Crystal record: HfPd2Se6 (C2/m)

HfPd2Se6 was built from PtPd2Se6 (C2/m) by replacing Pt by Hf.

Method
Our DFT code relaxed the cell in r2SCAN+rVV10, with our DFT code's soft PAW datasets, plane waves to 500 eV, Gaussian smearing of 0.1 eV. That geometry also served for the hybrid HSE06 (our DFT code) and r2SCAN+SOC (our DFT code). A copy was also relaxed with rVV10 (our DFT code).

Computing times, on virtual CPUs of a shared Intel Xeon server
Method | k-points | One run
r2SCAN+rVV10 (our DFT code) | 8×8×8 | 3.7 min on 2 CPUs
r2SCAN+rVV10 (VASP) | 8×8×8 | not given
rVV10 (our DFT code) | 8×8×8 | 2.6 min on 2 CPUs
r2SCAN+SOC (our DFT code) | 8×8×8 | 2.2 min on 8 CPUs
r2SCAN-L (VASP) | 8×8×8 | not given
HSE06 (our DFT code) | 8×8×8 | 1.7 min on 16 CPUs
One run is the wall time to compute the 9-atom cell from scratch, at fixed geometry with those k-points, plus any analysis of its bands, orbitals and charges, which differs between methods.

The cell's proportions changed by 63% as it relaxed. The density of states is a broadened average over interpolated bands, and can be 20% or more from the value at the Fermi level itself.

Structure
The crystal is monoclinic (C2/m). Its primitive cell in POSCAR format:
HfPd2Se6
1.0
0 -3.7093 0
-6.1009 1.8547 0.2713
-1.8088 1.8547 -9.1402
Se Pd Hf
6 2 1
Direct
0.9933 0.2488 0.7378
0.0067 0.7512 0.2622
0.6802 0.7811 0.5793
0.3198 0.2189 0.4207
0.6747 0.2595 0.0899
0.3253 0.7405 0.9101
0.6648 0.9976 0.3321
0.3352 0.0024 0.6679
0 0 0

Properties
Property | r2SCAN+rVV10 | HSE06 | rVV10 | r2SCAN+SOC
Band gap (eV) | 0.03 | 0.30 | 0.00 | 0.00
Formation energy (eV/atom) | −0.677 | n/a | −0.538 | n/a
Volume per atom (Å³) | 23.18 | n/a | 23.89 | n/a
Density of states at E_F (states/eV per atom) | n/a | n/a | 0.21 | 0.10